Relaxed structures: Bi

In pure Bi, one Bi atom in 32 was replaced by K, Sr or Rh. All runs used one cell of 32 atoms, in which the atoms and the lattice relaxed.

K substituting for Bi in Bi (R-3m), 1 in 32, relaxed in r2SCAN:
{"group": "R3m", "cell": {"a": 17.995, "c": 12.683}, "sites": [["Bi", "3a", 0, 0, 0.7628], ["Bi", "9b", 0.0003, 0.5002, 0.7632], ["Bi", "9b", 0.0838, 0.1675, 0.89], ["Bi", "9b", 0.09, 0.18, 0.4487], ["Bi", "9b", 0.1594, 0.0797, 0.0917], ["Bi", "9b", 0.1685, 0.0843, 0.5621], ["Bi", "9b", 0.1738, 0.3477, 0.5817], ["Bi", "18c", 0.0845, 0.4143, 0.4342], ["Bi", "18c", 0.0885, 0.4206, 0.8881], ["K", "3a", 0, 0, 0.2909]]}

K substituting for Bi in Bi (R-3m), 1 in 32, relaxed in PBEsol:
{"group": "R3m", "cell": {"a": 17.899, "c": 11.86}, "sites": [["Bi", "3a", 0, 0, 0.7508], ["Bi", "9b", 0.0018, 0.5009, 0.7553], ["Bi", "9b", 0.0849, 0.1697, 0.8874], ["Bi", "9b", 0.0943, 0.1885, 0.4465], ["Bi", "9b", 0.1435, 0.0718, 0.089], ["Bi", "9b", 0.169, 0.0845, 0.5652], ["Bi", "9b", 0.1756, 0.3512, 0.5952], ["Bi", "18c", 0.0822, 0.4094, 0.4269], ["Bi", "18c", 0.0919, 0.4244, 0.8933], ["K", "3a", 0, 0, 0.3123]]}

K substituting for Bi in Bi (R-3m), 1 in 32, relaxed in HSE06:
{"group": "R3m", "cell": {"a": 17.887, "c": 12.571}, "sites": [["Bi", "3a", 0, 0, 0.7616], ["Bi", "9b", 0.0004, 0.5002, 0.7624], ["Bi", "9b", 0.0839, 0.1678, 0.8893], ["Bi", "9b", 0.0907, 0.1815, 0.4494], ["Bi", "9b", 0.1567, 0.0783, 0.0911], ["Bi", "9b", 0.1686, 0.0843, 0.5623], ["Bi", "9b", 0.1743, 0.3487, 0.5839], ["Bi", "18c", 0.0844, 0.4136, 0.4335], ["Bi", "18c", 0.0891, 0.4211, 0.8881], ["K", "3a", 0, 0, 0.2942]]}

K substituting for Bi in Bi (R-3m), 1 in 32, relaxed in HISS:
{"group": "R3m", "cell": {"a": 17.831, "c": 12.656}, "sites": [["Bi", "3a", 0, 0, 0.7642], ["Bi", "9b", 0.0002, 0.5001, 0.7642], ["Bi", "9b", 0.0837, 0.1675, 0.8898], ["Bi", "9b", 0.0896, 0.1792, 0.4494], ["Bi", "9b", 0.1603, 0.0801, 0.0914], ["Bi", "9b", 0.1685, 0.0843, 0.562], ["Bi", "9b", 0.1735, 0.3471, 0.5807], ["Bi", "18c", 0.0848, 0.4144, 0.4352], ["Bi", "18c", 0.0885, 0.4203, 0.8872], ["K", "3a", 0, 0, 0.2889]]}

Sr substituting for Bi in Bi (R-3m), 1 in 32, relaxed in r2SCAN:
{"group": "R3m", "cell": {"a": 18.093, "c": 12.434}, "sites": [["Bi", "3a", 0, 0, 0.7617], ["Bi", "9b", 0.001, 0.5005, 0.7615], ["Bi", "9b", 0.0832, 0.1664, 0.8919], ["Bi", "9b", 0.0904, 0.1807, 0.4416], ["Bi", "9b", 0.1601, 0.0801, 0.0968], ["Bi", "9b", 0.1672, 0.0836, 0.5575], ["Bi", "9b", 0.1737, 0.3475, 0.5844], ["Bi", "18c", 0.0859, 0.4182, 0.8902], ["Bi", "18c", 0.0864, 0.4155, 0.4343], ["Sr", "3a", 0, 0, 0.2901]]}

Sr substituting for Bi in Bi (R-3m), 1 in 32, relaxed in PBEsol:
{"group": "R3m", "cell": {"a": 17.981, "c": 11.753}, "sites": [["Bi", "3a", 0, 0, 0.7506], ["Bi", "9b", 0.0019, 0.5009, 0.7539], ["Bi", "9b", 0.084, 0.168, 0.89], ["Bi", "9b", 0.094, 0.188, 0.4411], ["Bi", "9b", 0.1473, 0.0737, 0.0944], ["Bi", "9b", 0.1679, 0.0839, 0.5612], ["Bi", "9b", 0.1752, 0.3505, 0.597], ["Bi", "18c", 0.0849, 0.4116, 0.4277], ["Bi", "18c", 0.0889, 0.4214, 0.8936], ["Sr", "3a", 0, 0, 0.3091]]}

Sr substituting for Bi in Bi (R-3m), 1 in 32, relaxed in HSE06:
{"group": "R3m", "cell": {"a": 17.989, "c": 12.33}, "sites": [["Bi", "3a", 0, 0, 0.7606], ["Bi", "9b", 0.0011, 0.5005, 0.7609], ["Bi", "9b", 0.0834, 0.1668, 0.8913], ["Bi", "9b", 0.091, 0.182, 0.4423], ["Bi", "9b", 0.1582, 0.0791, 0.0959], ["Bi", "9b", 0.1673, 0.0836, 0.5581], ["Bi", "9b", 0.1742, 0.3483, 0.5863], ["Bi", "18c", 0.0862, 0.4148, 0.4336], ["Bi", "18c", 0.0865, 0.4187, 0.8902], ["Sr", "3a", 0, 0, 0.2924]]}

Sr substituting for Bi in Bi (R-3m), 1 in 32, relaxed in HISS:
{"group": "R3m", "cell": {"a": 17.92, "c": 12.451}, "sites": [["Bi", "3a", 0, 0, 0.7637], ["Bi", "9b", 0.0006, 0.5003, 0.7632], ["Bi", "9b", 0.0832, 0.1664, 0.892], ["Bi", "9b", 0.0895, 0.1791, 0.4424], ["Bi", "9b", 0.162, 0.081, 0.0959], ["Bi", "9b", 0.1672, 0.0836, 0.5581], ["Bi", "9b", 0.1732, 0.3463, 0.5822], ["Bi", "18c", 0.0858, 0.4179, 0.8893], ["Bi", "18c", 0.0863, 0.4157, 0.4356], ["Sr", "3a", 0, 0, 0.285]]}

Rh substituting for Bi in Bi (R-3m), 1 in 32, relaxed in r2SCAN:
{"group": "R3m", "cell": {"a": 17.92, "c": 12.211}, "sites": [["Bi", "3a", 0, 0, 0.7655], ["Bi", "9b", 0.0004, 0.5002, 0.7672], ["Bi", "9b", 0.0055, 0.5027, 0.2195], ["Bi", "9b", 0.0766, 0.1531, 0.4195], ["Bi", "9b", 0.0826, 0.1652, 0.9013], ["Bi", "9b", 0.1386, 0.0693, 0.1266], ["Bi", "9b", 0.1665, 0.0833, 0.5659], ["Bi", "18c", 0.0028, 0.2518, 0.7621], ["Bi", "18c", 0.0846, 0.4168, 0.9001], ["Rh", "3a", 0, 0, 0.2611]]}

Rh substituting for Bi in Bi (R-3m), 1 in 32, relaxed in PBEsol:
{"group": "R3m", "cell": {"a": 17.941, "c": 11.413}, "sites": [["Bi", "3a", 0, 0, 0.7569], ["Bi", "9b", 0.0001, 0.5, 0.7576], ["Bi", "9b", 0.0061, 0.5031, 0.2314], ["Bi", "9b", 0.0754, 0.1507, 0.4092], ["Bi", "9b", 0.0823, 0.1647, 0.9091], ["Bi", "9b", 0.139, 0.0695, 0.1217], ["Bi", "9b", 0.1663, 0.0832, 0.5719], ["Bi", "18c", 0.0836, 0.4156, 0.9046], ["Bi", "18c", 0.084, 0.4171, 0.4246], ["Rh", "3a", 0, 0, 0.2651]]}

Rh substituting for Bi in Bi (R-3m), 1 in 32, relaxed in HSE06:
{"group": "R3m", "cell": {"a": 17.825, "c": 12.108}, "sites": [["Bi", "3a", 0, 0, 0.7644], ["Bi", "9b", 0.0004, 0.5002, 0.7662], ["Bi", "9b", 0.0053, 0.5026, 0.2199], ["Bi", "9b", 0.0766, 0.1533, 0.4201], ["Bi", "9b", 0.0826, 0.1651, 0.9013], ["Bi", "9b", 0.1379, 0.0689, 0.126], ["Bi", "9b", 0.1669, 0.0834, 0.5666], ["Bi", "18c", 0.0029, 0.2521, 0.7617], ["Bi", "18c", 0.0849, 0.4172, 0.9002], ["Rh", "3a", 0, 0, 0.2638]]}

Rh substituting for Bi in Bi (R-3m), 1 in 32, relaxed in HISS:
{"group": "R3m", "cell": {"a": 17.728, "c": 12.257}, "sites": [["Bi", "3a", 0, 0, 0.7661], ["Bi", "9b", 0.0006, 0.5003, 0.7682], ["Bi", "9b", 0.0044, 0.5022, 0.2185], ["Bi", "9b", 0.0774, 0.1547, 0.4229], ["Bi", "9b", 0.0828, 0.1657, 0.8991], ["Bi", "9b", 0.1382, 0.0691, 0.1262], ["Bi", "9b", 0.1668, 0.0834, 0.565], ["Bi", "18c", 0.0033, 0.2526, 0.763], ["Bi", "18c", 0.0854, 0.4178, 0.8989], ["Rh", "3a", 0, 0, 0.2623]]}
